Relaxed structures: Mg2La3In

Films of Mg2La3In with (110) faces were cut to different thicknesses. Each has the bulk's composition, and bare surfaces. The in-plane lattice was held at the bulk's, and all atoms relaxed.

Mg2La3In (P4/mmm), relaxed in PBEsol:
{"group": "P4/mmm", "cell": {"a": 3.9, "c": 11.735}, "sites": [["In", "1d", 0.5, 0.5, 0.5], ["La", "1a", 0, 0, 0], ["La", "2g", 0, 0, 0.3362], ["Mg", "2h", 0.5, 0.5, 0.1646]]}

Mg2La3In (P4/mmm), relaxed in r2SCAN+rVV10:
{"group": "P4/mmm", "cell": {"a": 3.949, "c": 11.906}, "sites": [["In", "1d", 0.5, 0.5, 0.5], ["La", "1a", 0, 0, 0], ["La", "2g", 0, 0, 0.3365], ["Mg", "2h", 0.5, 0.5, 0.1642]]}

The (110) surface of Mg2La3In (P4/mmm), 5.5 Å film, relaxed in r2SCAN:
12
Lattice="11.9715 0 0 0 5.6134 0 0 0 15.7561" pbc="T T F"
In 5.986 0 6.123
Mg 2.245 0 6.609
Mg 9.727 0 6.609
La 4.428 2.807 6.557
La 7.544 2.807 6.557
La 0 2.807 6.794
La 0 0 8.962
Mg 2.245 2.807 9.147
Mg 9.727 2.807 9.147
La 4.428 0 9.199
La 7.544 0 9.199
In 5.986 2.807 9.633

The (110) surface of Mg2La3In (P4/mmm), 5.5 Å film, relaxed in PBEsol:
12
Lattice="11.7356 0 0 0 5.5157 0 0 0 15.7561" pbc="T T F"
In 5.868 0 5.976
Mg 2.169 0 6.398
Mg 9.566 0 6.398
La 4.348 2.758 6.763
La 7.387 2.758 6.763
La 0 2.758 6.978
La 0 0 8.778
La 4.348 0 8.994
La 7.387 0 8.994
Mg 2.169 2.758 9.358
Mg 9.566 2.758 9.358
In 5.868 2.758 9.78

The (110) surface of Mg2La3In (P4/mmm), 5.5 Å film, relaxed in r2SCAN+rVV10:
12
Lattice="11.9082 0 0 0 5.5846 0 0 0 15.7561" pbc="T T F"
In 5.954 0 6.074
Mg 2.235 0 6.518
Mg 9.673 0 6.518
La 4.41 2.792 6.604
La 7.498 2.792 6.604
La 0 2.792 6.876
La 0 0 8.88
La 4.41 0 9.152
La 7.498 0 9.152
Mg 2.235 2.792 9.238
Mg 9.673 2.792 9.238
In 5.954 2.792 9.682

The (110) surface of Mg2La3In (P4/mmm), 8.3 Å film, relaxed in r2SCAN:
18
Lattice="11.9715 0 0 0 5.6134 0 0 0 18.5122" pbc="T T F"
Mg 2.013 0 6.496
In 5.986 0 6.462
Mg 9.959 0 6.496
La 4.114 2.807 6.544
La 7.857 2.807 6.544
La 0 2.807 6.597
La 0 0 9.256
La 3.99 0 9.256
La 7.982 0 9.256
Mg 1.999 2.807 9.256
In 5.986 2.807 9.256
Mg 9.973 2.807 9.256
La 0 2.807 11.915
Mg 2.013 0 12.016
Mg 9.959 0 12.016
La 4.114 2.807 11.969
La 7.857 2.807 11.969
In 5.986 0 12.05

The (110) surface of Mg2La3In (P4/mmm), 8.3 Å film, relaxed in PBEsol:
18
Lattice="11.7356 0 0 0 5.5157 0 0 0 18.5122" pbc="T T F"
Mg 1.97 0 6.521
In 5.868 0 6.514
Mg 9.765 0 6.521
La 0 2.758 6.632
La 4.023 2.758 6.588
La 7.712 2.758 6.588
La 0 0 9.256
La 3.911 0 9.256
La 7.825 0 9.256
Mg 1.955 2.758 9.256
In 5.868 2.758 9.256
Mg 9.78 2.758 9.256
La 0 2.758 11.88
La 4.023 2.758 11.924
La 7.712 2.758 11.924
Mg 1.97 0 11.992
In 5.868 0 11.998
Mg 9.765 0 11.992

The (110) surface of Mg2La3In (P4/mmm), 8.3 Å film, relaxed in r2SCAN+rVV10:
18
Lattice="11.9082 0 0 0 5.5846 0 0 0 18.5122" pbc="T T F"
In 5.954 0 6.36
Mg 2.057 0 6.522
Mg 9.851 0 6.522
La 4.183 2.792 6.515
La 7.725 2.792 6.515
La 0 2.792 6.644
La 0 0 9.256
La 4.03 0 9.256
La 7.878 0 9.256
Mg 2.059 2.792 9.256
In 5.954 2.792 9.256
Mg 9.849 2.792 9.256
La 0 2.792 11.869
Mg 2.057 0 11.99
Mg 9.851 0 11.99
La 4.183 2.792 11.997
La 7.725 2.792 11.997
In 5.954 0 12.152

The (110) surface of Mg2La3In (P4/mmm), 11.0 Å film, relaxed in r2SCAN:
24
Lattice="11.9715 0 0 0 5.6134 0 0 0 21.2682" pbc="T T F"
In 5.986 0 6.462
La 0 2.807 6.459
La 4.17 2.807 6.455
La 7.802 2.807 6.455
Mg 2.019 0 6.556
Mg 9.952 0 6.556
Mg 1.973 2.807 9.111
Mg 9.998 2.807 9.111
In 5.986 2.807 9.238
La 3.991 0 9.334
La 7.981 0 9.334
La 0 0 9.393
La 0 2.807 11.875
La 3.991 2.807 11.935
La 7.981 2.807 11.935
In 5.986 0 12.03
Mg 1.973 0 12.158
Mg 9.998 0 12.158
Mg 2.019 2.807 14.712
Mg 9.952 2.807 14.712
La 0 0 14.809
La 4.17 0 14.813
La 7.802 0 14.813
In 5.986 2.807 14.807

The (110) surface of Mg2La3In (P4/mmm), 11.0 Å film, relaxed in PBEsol:
24
Lattice="11.7356 0 0 0 5.5157 0 0 0 21.2682" pbc="T T F"
La 0 2.758 6.529
La 4.064 2.758 6.526
La 7.671 2.758 6.526
Mg 1.989 0 6.605
In 5.868 0 6.556
Mg 9.746 0 6.605
Mg 1.936 2.758 9.146
Mg 9.8 2.758 9.146
In 5.868 2.758 9.242
La 0 0 9.39
La 3.916 0 9.359
La 7.82 0 9.359
La 0 2.758 11.878
La 3.916 2.758 11.91
La 7.82 2.758 11.91
In 5.868 0 12.026
Mg 1.936 0 12.122
Mg 9.8 0 12.122
La 0 0 14.739
La 4.064 0 14.742
La 7.671 0 14.742
Mg 1.989 2.758 14.663
In 5.868 2.758 14.712
Mg 9.746 2.758 14.663

The (110) surface of Mg2La3In (P4/mmm), 11.0 Å film, relaxed in r2SCAN+rVV10:
24
Lattice="11.9082 0 0 0 5.5846 0 0 0 21.2682" pbc="T T F"
La 0 2.792 6.392
La 4.112 2.792 6.393
La 7.796 2.792 6.393
Mg 1.999 0 6.615
In 5.954 0 6.593
Mg 9.909 0 6.615
Mg 1.963 2.792 9.019
Mg 9.946 2.792 9.019
In 5.954 2.792 9.142
La 3.969 0 9.407
La 7.939 0 9.407
La 0 0 9.484
La 0 2.792 11.784
La 3.969 2.792 11.861
La 7.939 2.792 11.861
In 5.954 0 12.126
Mg 1.963 0 12.249
Mg 9.946 0 12.249
Mg 1.999 2.792 14.653
In 5.954 2.792 14.675
Mg 9.909 2.792 14.653
La 0 0 14.876
La 4.112 0 14.875
La 7.796 0 14.875
